Relaxed structures: Ca2Cu3Ga

Films of Ca2Cu3Ga with (10-10) faces were cut to different thicknesses. Each has the bulk's composition, and bare surfaces. Indices refer to the conventional cell of the ordered crystal (P63/mmc). The in-plane lattice was held at the bulk's, and all atoms relaxed.

The (10-10) surface of Ca2Cu3Ga (P63/mmc), 4.6 Å film, relaxed in r2SCAN:
12
Lattice="5.3541 0 0 0 8.5442 0 0 0 16.0656" pbc="T T F"
Ca 0 0.252 6.314
Ca 0 4.02 6.314
Cu 2.677 2.136 6.5
Cu 1.237 6.408 7.683
Cu 4.117 6.408 7.683
Ga 2.677 0 8.033
Ga 2.677 4.272 8.033
Cu 1.237 2.136 8.383
Cu 4.117 2.136 8.383
Cu 2.677 6.408 9.566
Ca 0 4.524 9.751
Ca 0 8.292 9.751

The (10-10) surface of Ca2Cu3Ga (P63/mmc), 4.6 Å film, relaxed in PBEsol:
12
Lattice="5.31 0 0 0 8.4655 0 0 0 16.0656" pbc="T T F"
Ca 0 0.258 6.335
Ca 0 3.975 6.335
Cu 2.655 2.116 6.474
Cu 1.233 6.349 7.684
Cu 4.077 6.349 7.684
Ga 2.655 0 8.033
Ga 2.655 4.233 8.033
Cu 1.233 2.116 8.382
Cu 4.077 2.116 8.382
Cu 2.655 6.349 9.592
Ca 0 4.491 9.731
Ca 0 8.207 9.731

The (10-10) surface of Ca2Cu3Ga (P63/mmc), 9.2 Å film, relaxed in r2SCAN:
24
Lattice="5.3541 0 0 0 8.5442 0 0 0 20.6641" pbc="T T F"
Ca 0 0.276 6.285
Ca 0 3.996 6.285
Cu 2.677 2.136 6.759
Cu 1.337 6.408 7.519
Cu 4.017 6.408 7.519
Ga 2.677 4.287 7.909
Ga 2.677 8.529 7.909
Cu 1.269 2.136 8.769
Cu 4.085 2.136 8.769
Ca 0 4.766 9.574
Ca 0 8.05 9.574
Cu 2.677 6.408 9.656
Cu 0 2.136 11.008
Ca 2.677 0.494 11.09
Ca 2.677 3.778 11.09
Cu 1.408 6.408 11.895
Cu 3.946 6.408 11.895
Ga 0 0.015 12.756
Ga 0 4.257 12.756
Cu 1.34 2.136 13.145
Cu 4.014 2.136 13.145
Cu 0 6.408 13.905
Ca 2.677 4.548 14.379
Ca 2.677 8.268 14.379

The (10-10) surface of Ca2Cu3Ga (P63/mmc), 9.2 Å film, relaxed in PBEsol:
24
Lattice="5.31 0 0 0 8.4655 0 0 0 20.6641" pbc="T T F"
Ca 0 0.289 6.325
Ca 0 3.943 6.325
Cu 2.655 2.116 6.752
Cu 1.316 6.349 7.528
Cu 3.994 6.349 7.528
Ga 2.655 4.249 7.932
Ga 2.655 8.45 7.932
Cu 1.264 2.116 8.775
Cu 4.046 2.116 8.775
Ca 0 4.725 9.58
Ca 0 7.974 9.58
Cu 2.655 6.349 9.666
Cu 0 2.116 10.998
Ca 2.655 0.492 11.084
Ca 2.655 3.741 11.084
Cu 1.391 6.349 11.889
Cu 3.919 6.349 11.889
Ga 0 0.016 12.732
Ga 0 4.217 12.732
Cu 1.339 2.116 13.136
Cu 3.971 2.116 13.136
Cu 0 6.349 13.912
Ca 2.655 4.522 14.339
Ca 2.655 8.176 14.339

The (10-10) surface of Ca2Cu3Ga (P63/mmc), 13.8 Å film, relaxed in r2SCAN:
36
Lattice="5.3541 0 0 0 8.5442 0 0 0 25.2625" pbc="T T F"
Ca 0 0.273 6.266
Ca 0 3.999 6.266
Cu 2.677 2.136 6.769
Cu 1.342 6.408 7.498
Cu 4.013 6.408 7.498
Ga 2.677 4.299 7.887
Ga 2.677 8.517 7.887
Cu 1.272 2.136 8.781
Cu 4.082 2.136 8.781
Ca 0 4.75 9.541
Ca 0 8.066 9.541
Cu 2.677 6.408 9.669
Ca 2.677 0.513 11.078
Cu 0 2.136 11.115
Ca 2.677 3.759 11.078
Cu 1.332 6.408 11.871
Cu 4.022 6.408 11.871
Ga 0 0 12.631
Ga 0 4.272 12.631
Cu 1.332 2.136 13.391
Cu 4.022 2.136 13.391
Cu 0 6.408 14.148
Ca 2.677 4.785 14.185
Ca 2.677 8.031 14.185
Cu 2.677 2.136 15.594
Ca 0 0.478 15.721
Ca 0 3.794 15.721
Cu 1.272 6.408 16.482
Cu 4.082 6.408 16.482
Ga 2.677 0.027 17.375
Ga 2.677 4.245 17.375
Cu 1.342 2.136 17.765
Cu 4.013 2.136 17.765
Cu 2.677 6.408 18.494
Ca 0 4.545 18.996
Ca 0 8.271 18.996

The (10-10) surface of Ca2Cu3Ga (P63/mmc), 13.8 Å film, relaxed in PBEsol:
36
Lattice="5.31 0 0 0 8.4655 0 0 0 25.2625" pbc="T T F"
Ca 0 0.287 6.326
Ca 0 3.945 6.326
Cu 2.655 2.116 6.782
Cu 1.32 6.349 7.526
Cu 3.99 6.349 7.526
Ga 2.655 4.259 7.931
Ga 2.655 8.439 7.931
Cu 1.266 2.116 8.807
Cu 4.044 2.116 8.807
Ca 0 4.711 9.568
Ca 0 7.987 9.568
Cu 2.655 6.349 9.692
Ca 2.655 0.511 11.091
Cu 0 2.116 11.117
Ca 2.655 3.721 11.091
Cu 1.325 6.349 11.88
Cu 3.985 6.349 11.88
Ga 0 0 12.631
Ga 0 4.233 12.631
Cu 1.325 2.116 13.383
Cu 3.985 2.116 13.383
Cu 0 6.349 14.146
Ca 2.655 4.744 14.172
Ca 2.655 7.954 14.172
Cu 2.655 2.116 15.571
Ca 0 0.478 15.695
Ca 0 3.755 15.695
Cu 1.266 6.349 16.455
Cu 4.044 6.349 16.455
Ga 2.655 0.026 17.332
Ga 2.655 4.207 17.332
Cu 1.32 2.116 17.737
Cu 3.99 2.116 17.737
Cu 2.655 6.349 18.481
Ca 0 4.52 18.936
Ca 0 8.178 18.936
